Computed properties of BaSrPt (P4/nmm)

This crystal was built from BaCaPt (P4/nmm) by replacing Ca by Sr.

The geometry is from PBEsol (VASP, 520 eV cutoff) under symmetry constraints. Single-point runs followed with the hybrid HSE06 (VASP). Values from the machine-learned potential PET-MAD-S 1.6 and r2SCAN (VASP) follow a separate relaxation.

Computing times, on virtual CPUs of a shared Intel Xeon server
Method | k-points | One run
PBEsol (VASP) | 7×7×4 | 2.8 min on 1 CPU
r2SCAN (VASP) | 7×7×4 | 4.5 min on 2 CPUs
HSE06 (VASP) | 8×8×4 | 10 min on 16 CPUs
PET-MAD-S 1.6 | n/a | under 1 s on 1 CPU
One run is the wall time to compute the 6-atom cell from scratch, at fixed geometry with those k-points, plus any analysis of its bands, orbitals and charges, which differs between methods. HSE06 (VASP) takes its exact exchange from every second k-point along each axis.

A machine-learned potential finds that this structure, once disturbed, distorts and gains at least 88 meV per atom. HSE06 tends to make a metal's bands too wide and its moments too large, so a GGA is often nearer to measurement. The density of states is a broadened average over interpolated bands, and can be 20% or more from the value at the Fermi level itself.

The crystal is tetragonal (P4/nmm). Its primitive cell in POSCAR format:
BaSrPt
1.0
4.9797 0 0
0 4.9797 0
0 0 7.9512
Sr Ba Pt
2 2 2
Direct
0 0 0
0.5 0.5 0
0.5 0 0.3784
0 0.5 0.6216
0.5 0 0.7653
0 0.5 0.2347

Property | PBEsol | HSE06 | PET-MAD-S 1.6 | r2SCAN
Formation energy (eV/atom) | −0.520 | n/a | −0.649 | −0.618
Volume per atom (Å³) | 32.86 | n/a | 33.62 | 34.70
Bulk modulus (GPa) | n/a | n/a | 32 | n/a
Density of states at E_F (states/eV per atom) | 0.62 | 0.44 | n/a | 0.58
Highest phonon at Γ (cm⁻¹) | 155 | n/a | 153 | 150

It has no band gap in PBEsol. It has none in HSE06 either. Local-orbital BLYP in the program SIESTA disagrees on the formation energy, giving −0.815 eV/atom.

At 0 K, PBEsol finds almost no stiffness against one strain.